Computed properties of CaCuAs (I41md)

This crystal was modelled from CaCuAs (P63/mmc) by relaxing it anew from a structure of space group I41md.

Method
Structure relaxed by r2SCAN in the program VASP. Relaxed separately: PBEsol (VASP), the machine-learned potential PET-MAD-S 1.6 and rMS-RPBEl (VASP).

Computing times, on virtual CPUs of a shared Intel Xeon server
Method | k-points | One run
r2SCAN (VASP) | 10×10×10 | not given
r2SCAN (GPAW) | 10×10×10 | 12 min on 8 CPUs
PBEsol (VASP) | 10×10×10 | not given
rMS-RPBEl (VASP) | 10×10×10 | not given
SCAN (VASP) | 10×10×10 | not given
PET-MAD-S 1.6 | n/a | under 1 s on 1 CPU
One run is the wall time to compute the 6-atom cell from scratch, at fixed geometry with those k-points, plus any analysis of its bands, orbitals and charges, which differs between methods.

rMS-RPBEl is a regularised meta-GGA “made simple”, meant for molecules on metals. The density of states is a broadened average over interpolated bands, and can be 20% or more from the value at the Fermi level itself.

Structure
The crystal is tetragonal (I41md). Its primitive cell in extended XYZ format, in Å:
6
Lattice="-4.114 0 0 0 4.114 0 2.057 -2.057 -7.1591" pbc="T T T"
Ca -2.057 2.057 -7.158
Ca -2.057 0 -3.578
Cu -2.057 2.057 -1.189
Cu 0 2.057 -4.769
As 0 0 -5.96
As 0 2.057 -2.38

Properties
Property | r2SCAN | PBEsol | PET-MAD-S 1.6 | rMS-RPBEl
Formation energy (eV/atom) | −0.884 | −0.767 | −0.898 | −0.746
Volume per atom (Å³) | 20.20 | 19.71 | 20.20 | 20.70
Bulk modulus (GPa) | n/a | n/a | 63 | n/a
Density of states at E_F (states/eV per atom) | 0.23 | 0.30 | n/a | 0.28

It has no band gap in r2SCAN, and the states at the Fermi level are mainly Cu d and As p.

Experiment
A sample of this composition has been made, with a cell that fits P63/mmc (Quinn et al., 2023).

Stability
At 0 K, PET-MAD-S 1.6 finds no imaginary vibration in a supercell of 24 atoms. In r2SCAN another structure, of space group P63/mmc, lies 67 meV/atom lower.